Computed properties of Ca3ZrOsO7 (I4mm)

Ca3ZrOsO7 was derived from Sr3ZrRuO7 (I4mm; itself made from Sr3Ru2O7 by substitution) by replacing Ru by Os, then replacing Sr by Ca.

PBEsol: plane-wave DFT, gave the structure
SevenNet-0: machine-learned potential, relaxed for itself

Computing times, on virtual CPUs of a shared Intel Xeon (Granite Rapids) server
Method | k-points | One run
PBEsol | 8×8×8 | 2.6 min on 2 CPUs
r2SCAN+rVV10 | 8×8×8 | 3.5 min on 2 CPUs
SevenNet-0 | n/a | under 1 s on 1 CPU
One run is the wall time to compute the 12-atom cell from scratch, at fixed geometry with those k-points, plus any analysis of its bands, orbitals and charges, which differs between methods.

A machine-learned potential finds that this structure, once disturbed, distorts and gains at least 117 meV per atom. PBEsol often misses the gap of magnetic compounds like this one. The density of states is a broadened average over interpolated bands, and can be 20% or more from the value at the Fermi level itself. Bulk Ca3ZrOsO7 was computed with parallel spins. At its relaxed geometry under PBEsol, the lower of two antiparallel starts ends within 15 meV per magnetic atom, so the true order is left open.

The crystal is tetragonal (I4mm). Its primitive cell in fractional coordinates:
a, b, c = 3.965, 3.965, 10.347 Å; α, β, γ = 101.05°, 78.95°, 90°
O 0.9017 0.5983 0.1967
O 0.4017 0.0983 0.1967
O 0.1007 0.3993 0.7985
O 0.6007 0.8993 0.7985
O 0.7943 0.2057 0.4113
O 0.0027 0.9973 0.9945
O 0.2025 0.7975 0.595
Ca 0.5017 0.4983 0.9966
Ca 0.6842 0.3158 0.6316
Ca 0.3096 0.6904 0.3808
Zr 0.8979 0.1021 0.2041
Os 0.1022 0.8978 0.7957

Property | Method and value
Formation energy (eV/atom) | PBEsol gives −2.524, SevenNet-0 gives −2.449
Spin moment per atom (μB) | PBEsol gives 0.01
Volume per atom (Å³) | PBEsol gives 13.05, SevenNet-0 gives 13.96
Density of states within 0.4 eV of E_F (states/eV per atom) | PBEsol gives 0.28

It has no band gap in PBEsol, and the states at the Fermi level are mainly Os d and O p. The hybrid HSE06 in a DFT program has no result, as its electronic state failed the program's own checks.

At 0 K, SevenNet-0 finds it unstable, with imaginary vibration at the zone centre (down to 111i cm⁻¹).